Relaxed structures: Rb2Ge3Te5

In Rb2Ge3Te5, every Ge atom was replaced by Si, Sn or Pb. Each began in the structure of Rb2Ge3Te5, and the atoms and the lattice relaxed within its symmetry.

Rb2Ge3Te5 (C2/m), relaxed in PBEsol (our DFT code):
{"group": "C2/m", "cell": {"a": 16.787, "b": 4.299, "c": 11.163, "beta": 119.57}, "sites": [["Ge", "2a", 0, 0, 0], ["Ge", "4i", 0.0514, 0.5, 0.3047], ["Rb", "4i", 0.1784, 0, 0.7443], ["Te", "2d", 0, 0.5, 0.5], ["Te", "4i", 0.0967, 0.5, 0.9427], ["Te", "4i", 0.1477, 0, 0.2882]]}

Rb2Ge3Te5 (C2/m), relaxed in HSE06 (our DFT code):
{"group": "C2/m", "cell": {"a": 17.103, "b": 4.316, "c": 11.353, "beta": 118.65}, "sites": [["Ge", "2a", 0, 0, 0], ["Ge", "4i", 0.0467, 0.5, 0.301], ["Rb", "4i", 0.18, 0, 0.7409], ["Te", "2d", 0, 0.5, 0.5], ["Te", "4i", 0.0953, 0.5, 0.939], ["Te", "4i", 0.1414, 0, 0.2849]]}

Rb2Ge3Te5 (C2/m), relaxed in HISS (our DFT code):
{"group": "C2/m", "cell": {"a": 17.077, "b": 4.288, "c": 11.335, "beta": 119.19}, "sites": [["Ge", "2a", 0, 0, 0], ["Ge", "4i", 0.0475, 0.5, 0.3028], ["Rb", "4i", 0.1812, 0, 0.7421], ["Te", "2d", 0, 0.5, 0.5], ["Te", "4i", 0.0948, 0.5, 0.938], ["Te", "4i", 0.142, 0, 0.2877]]}

Rb2Ge3Te5 (C2/m), relaxed in vdW-DF-cx (SIESTA):
{"group": "C2/m", "cell": {"a": 16.906, "b": 4.37, "c": 11.315, "beta": 120.66}, "sites": [["Ge", "2a", 0, 0, 0], ["Ge", "4i", 0.0548, 0.5, 0.3096], ["Rb", "4i", 0.1774, 0, 0.7444], ["Te", "2d", 0, 0.5, 0.5], ["Te", "4i", 0.0982, 0.5, 0.9416], ["Te", "4i", 0.1538, 0, 0.2968]]}

Rb2Si3Te5 (C2/m), relaxed in PBEsol (our DFT code):
{"group": "C2/m", "cell": {"a": 16.763, "b": 4.209, "c": 10.975, "beta": 119.25}, "sites": [["Rb", "4i", 0.1804, 0, 0.7415], ["Si", "2a", 0, 0, 0], ["Si", "4i", 0.0484, 0.5, 0.3016], ["Te", "2d", 0, 0.5, 0.5], ["Te", "4i", 0.0933, 0.5, 0.9427], ["Te", "4i", 0.1412, 0, 0.2842]]}

Rb2Si3Te5 (C2/m), relaxed in HSE06 (our DFT code):
{"group": "C2/m", "cell": {"a": 17.07, "b": 4.209, "c": 11.163, "beta": 118.38}, "sites": [["Rb", "4i", 0.181, 0, 0.7379], ["Si", "2a", 0, 0, 0], ["Si", "4i", 0.0437, 0.5, 0.2977], ["Te", "2d", 0, 0.5, 0.5], ["Te", "4i", 0.092, 0.5, 0.94], ["Te", "4i", 0.1353, 0, 0.2799]]}

Rb2Si3Te5 (C2/m), relaxed in HISS (our DFT code):
{"group": "C2/m", "cell": {"a": 17.066, "b": 4.184, "c": 11.152, "beta": 118.92}, "sites": [["Rb", "4i", 0.1821, 0, 0.7393], ["Si", "2a", 0, 0, 0], ["Si", "4i", 0.0447, 0.5, 0.2994], ["Te", "2d", 0, 0.5, 0.5], ["Te", "4i", 0.0914, 0.5, 0.939], ["Te", "4i", 0.136, 0, 0.2822]]}

Rb2Si3Te5 (C2/m), relaxed in vdW-DF-cx (SIESTA):
{"group": "C2/m", "cell": {"a": 16.852, "b": 4.263, "c": 11.137, "beta": 120.34}, "sites": [["Rb", "4i", 0.1796, 0, 0.7422], ["Si", "2a", 0, 0, 0], ["Si", "4i", 0.0515, 0.5, 0.3066], ["Te", "2d", 0, 0.5, 0.5], ["Te", "4i", 0.0949, 0.5, 0.941], ["Te", "4i", 0.1472, 0, 0.2924]]}

Rb2Sn3Te5 (C2/m), relaxed in PBEsol (our DFT code):
{"group": "C2/m", "cell": {"a": 16.964, "b": 4.527, "c": 11.757, "beta": 123.25}, "sites": [["Rb", "4i", 0.1733, 0, 0.7559], ["Sn", "2a", 0, 0, 0], ["Sn", "4i", 0.0736, 0.5, 0.3285], ["Te", "2d", 0, 0.5, 0.5], ["Te", "4i", 0.0965, 0.5, 0.9333], ["Te", "4i", 0.1735, 0, 0.3073]]}

Rb2Sn3Te5 (C2/m), relaxed in HSE06 (our DFT code):
{"group": "C2/m", "cell": {"a": 17.316, "b": 4.54, "c": 12.002, "beta": 121.5}, "sites": [["Rb", "4i", 0.1761, 0, 0.7512], ["Sn", "2a", 0, 0, 0], ["Sn", "4i", 0.0627, 0.5, 0.3172], ["Te", "2d", 0, 0.5, 0.5], ["Te", "4i", 0.0972, 0.5, 0.9323], ["Te", "4i", 0.1618, 0, 0.299]]}

Rb2Sn3Te5 (C2/m), relaxed in HISS (our DFT code):
{"group": "C2/m", "cell": {"a": 17.268, "b": 4.51, "c": 11.98, "beta": 122.23}, "sites": [["Rb", "4i", 0.177, 0, 0.7532], ["Sn", "2a", 0, 0, 0], ["Sn", "4i", 0.0653, 0.5, 0.3212], ["Te", "2d", 0, 0.5, 0.5], ["Te", "4i", 0.0958, 0.5, 0.9304], ["Te", "4i", 0.1639, 0, 0.3027]]}

Rb2Sn3Te5 (C2/m), relaxed in vdW-DF-cx (SIESTA):
{"group": "C2/m", "cell": {"a": 17.073, "b": 4.562, "c": 11.928, "beta": 123.61}, "sites": [["Rb", "4i", 0.1726, 0, 0.7555], ["Sn", "2a", 0, 0, 0], ["Sn", "4i", 0.0755, 0.5, 0.3313], ["Te", "2d", 0, 0.5, 0.5], ["Te", "4i", 0.0979, 0.5, 0.9321], ["Te", "4i", 0.1771, 0, 0.3097]]}

Rb2Pb3Te5 (C2/m), relaxed in PBEsol (our DFT code):
{"group": "C2/m", "cell": {"a": 16.94, "b": 4.655, "c": 11.887, "beta": 123.65}, "sites": [["Pb", "2a", 0, 0, 0], ["Pb", "4i", 0.0816, 0.5, 0.3354], ["Rb", "4i", 0.1704, 0, 0.7593], ["Te", "2d", 0, 0.5, 0.5], ["Te", "4i", 0.0982, 0.5, 0.9331], ["Te", "4i", 0.1825, 0, 0.3109]]}

Rb2Pb3Te5 (C2/m), relaxed in HSE06 (our DFT code):
{"group": "C2/m", "cell": {"a": 17.313, "b": 4.654, "c": 12.171, "beta": 121.91}, "sites": [["Pb", "2a", 0, 0, 0], ["Pb", "4i", 0.0686, 0.5, 0.323], ["Rb", "4i", 0.1752, 0, 0.7565], ["Te", "2d", 0, 0.5, 0.5], ["Te", "4i", 0.099, 0.5, 0.9313], ["Te", "4i", 0.1698, 0, 0.3033]]}

Rb2Pb3Te5 (C2/m), relaxed in HISS (our DFT code):
{"group": "C2/m", "cell": {"a": 17.244, "b": 4.62, "c": 12.144, "beta": 122.51}, "sites": [["Pb", "2a", 0, 0, 0], ["Pb", "4i", 0.0709, 0.5, 0.3267], ["Rb", "4i", 0.1761, 0, 0.7584], ["Te", "2d", 0, 0.5, 0.5], ["Te", "4i", 0.0978, 0.5, 0.9295], ["Te", "4i", 0.1715, 0, 0.3066]]}

Rb2Pb3Te5 (C2/m), relaxed in vdW-DF-cx (SIESTA):
{"group": "C2/m", "cell": {"a": 17.069, "b": 4.681, "c": 12.021, "beta": 123.76}, "sites": [["Pb", "2a", 0, 0, 0], ["Pb", "4i", 0.0827, 0.5, 0.3361], ["Rb", "4i", 0.169, 0, 0.7581], ["Te", "2d", 0, 0.5, 0.5], ["Te", "4i", 0.0997, 0.5, 0.9337], ["Te", "4i", 0.185, 0, 0.3102]]}

Rb2Pb3Te5 (C2/m), held on the lattice of Rb2Ge3Te5, relaxed in r2SCAN (our DFT code):
{"group": "C2/m", "cell": {"a": 16.963, "b": 4.345, "c": 11.332, "beta": 119.09}, "sites": [["Pb", "2a", 0, 0, 0], ["Pb", "4i", 0.0683, 0.5, 0.3158], ["Rb", "4i", 0.1733, 0, 0.7478], ["Te", "2d", 0, 0.5, 0.5], ["Te", "4i", 0.1071, 0.5, 0.9341], ["Te", "4i", 0.1775, 0, 0.2982]]}

Rb2Pb3Te5 (C2/m), held on the lattice of Rb2Ge3Te5, relaxed in PBEsol (our DFT code):
{"group": "C2/m", "cell": {"a": 16.786, "b": 4.299, "c": 11.163, "beta": 119.57}, "sites": [["Pb", "2a", 0, 0, 0], ["Pb", "4i", 0.0725, 0.5, 0.3189], ["Rb", "4i", 0.1712, 0, 0.749], ["Te", "2d", 0, 0.5, 0.5], ["Te", "4i", 0.107, 0.5, 0.9355], ["Te", "4i", 0.1813, 0, 0.2972]]}

Rb2Pb3Te5 (C2/m), held on the lattice of Rb2Ge3Te5, relaxed in HSE06 (our DFT code):
{"group": "C2/m", "cell": {"a": 17.099, "b": 4.317, "c": 11.354, "beta": 118.62}, "sites": [["Pb", "2a", 0, 0, 0], ["Pb", "4i", 0.0664, 0.5, 0.3141], ["Rb", "4i", 0.174, 0, 0.747], ["Te", "2d", 0, 0.5, 0.5], ["Te", "4i", 0.1053, 0.5, 0.9319], ["Te", "4i", 0.1736, 0, 0.2939]]}

Rb2Pb3Te5 (C2/m), held on the lattice of Rb2Ge3Te5, relaxed in HISS (our DFT code):
{"group": "C2/m", "cell": {"a": 17.076, "b": 4.288, "c": 11.336, "beta": 119.15}, "sites": [["Pb", "2a", 0, 0, 0], ["Pb", "4i", 0.0684, 0.5, 0.3178], ["Rb", "4i", 0.1753, 0, 0.7495], ["Te", "2d", 0, 0.5, 0.5], ["Te", "4i", 0.1035, 0.5, 0.9295], ["Te", "4i", 0.1744, 0, 0.2963]]}

Rb2Pb3Te5 (C2/m), held on the lattice of Rb2Ge3Te5, relaxed in vdW-DF-cx (SIESTA):
{"group": "C2/m", "cell": {"a": 16.905, "b": 4.369, "c": 11.321, "beta": 120.67}, "sites": [["Pb", "2a", 0, 0, 0], ["Pb", "4i", 0.077, 0.5, 0.3251], ["Rb", "4i", 0.1698, 0, 0.7512], ["Te", "2d", 0, 0.5, 0.5], ["Te", "4i", 0.1068, 0.5, 0.9357], ["Te", "4i", 0.1862, 0, 0.3029]]}
